Relaxed structures: WMo3S8

In WMo3S8, one Mo atom in 6 (site 3 of 3) was replaced by In or Sb. All runs used one cell of 24 atoms, in which the atoms and the lattice relaxed.

In substituting for Mo (site 3 of 3) in WMo3S8 (Pmm2), 1 in 6, relaxed in PBE+D3(BJ) (VASP):
{"group": "Amm2", "cell": {"a": 11.943, "b": 6.447, "c": 11.17}, "sites": [["In", "2b", 0.5, 0, 0.4171], ["Mo", "2a", 0, 0, 0.0834], ["Mo", "2a", 0, 0, 0.5834], ["Mo", "2b", 0.5, 0, 0.9135], ["Mo", "4d", 0, 0.25, 0.8334], ["S", "4c", 0.1289, 0, 0.9167], ["S", "4c", 0.129, 0, 0.4167], ["S", "4c", 0.3658, 0, 0.5934], ["S", "4c", 0.3725, 0, 0.0828], ["S", "8f", 0.1289, 0.25, 0.1667], ["S", "8f", 0.3656, 0.2357, 0.8281], ["W", "4e", 0.5, 0.2466, 0.6686]]}

Sb substituting for Mo (site 3 of 3) in WMo3S8 (Pmm2), 1 in 6, relaxed in PBE+D3(BJ) (VASP):
{"group": "Amm2", "cell": {"a": 11.938, "b": 6.462, "c": 11.217}, "sites": [["Mo", "2a", 0, 0, 0.0834], ["Mo", "2a", 0, 0, 0.5834], ["Mo", "2b", 0.5, 0, 0.9149], ["Mo", "4d", 0, 0.25, 0.8334], ["S", "4c", 0.1288, 0, 0.9168], ["S", "4c", 0.1288, 0, 0.4168], ["S", "4c", 0.367, 0, 0.5932], ["S", "4c", 0.372, 0, 0.0834], ["S", "8f", 0.1287, 0.25, 0.6669], ["S", "8f", 0.3679, 0.2364, 0.8278], ["Sb", "2b", 0.5, 0, 0.4177], ["W", "4e", 0.5, 0.2475, 0.6673]]}
